Crystal record: Ti5W (P6/mmm)

Ti5W was derived from Ti (P6/mmm) by replacing 16.7% of the Ti by Ta in an ordered pattern, then replacing Ta by W.

The geometry is from r2SCAN (VASP, 450 eV cutoff) under symmetry constraints. Single-point runs followed with the hybrid HSE06 (VASP) and RPA@r2SCAN (VASP). Values from PBEsol (GPAW) follow a separate relaxation.

Computing times, on virtual CPUs of a shared Intel Xeon server
Method | k-points | One run
r2SCAN (VASP) | 9×9×7 | not given
r2SCAN (GPAW) | 9×9×7 | 3.2 min on 6 CPUs
PBEsol (GPAW) | 9×9×7 | 2.2 min on 2 CPUs
r2SCAN+rVV10 (VASP) | 9×9×7 | not given
MS0 (VASP) | 9×9×7 | not given
HSE06 (VASP) | 8×8×6 | not given
RPA@r2SCAN (VASP) | n/a | not given
One run is the wall time to compute the 6-atom cell from scratch, at fixed geometry with those k-points, plus any analysis of its bands, orbitals and charges, which differs between methods. HSE06 (VASP) takes its exact exchange from every second k-point along each axis. The RPA's time for a cell covers about twenty starts of its program, on the primitive cell and several k-meshes, which count as one run.

The RPA's numerical error is about 5 meV per atom in a crystal with a clear gap and 15 in one without, or at times three times that, so it doesn't resolve smaller differences. HSE06 tends to make a metal's bands too wide and its moments too large, so a GGA is often nearer to measurement. The density of states is a broadened average over interpolated bands, and can be 20% or more from the value at the Fermi level itself.

The crystal is hexagonal (P6/mmm). Its primitive cell in POSCAR format:
Ti5W
1.0
4.5803 0 0
-2.2902 3.9667 0
0 0 5.4789
W Ti
1 5
Direct
0 0 0
0 0 0.5
0.3333 0.6667 0.24
0.3333 0.6667 0.76
0.6667 0.3333 0.24
0.6667 0.3333 0.76

At 0 K, the machine-learned potential MACE-MPA-0 finds it unstable against strain. In r2SCAN it is unstable against its elements.

Method | Formation energy (eV/atom) | Volume per atom (Å³) | Density of states at E_F (states/eV per atom)
r2SCAN | 0.051 | 16.59 | 0.98
HSE06 | n/a | n/a | 0.59
PBEsol | 0.053 | 16.10 | 1.08
RPA@r2SCAN | 0.098 | n/a | n/a

It has no band gap in r2SCAN, and the states at the Fermi level are mainly Ti d. It has none in HSE06 either. The force field EAM disagrees on the volume per atom, giving 17.82 Å³.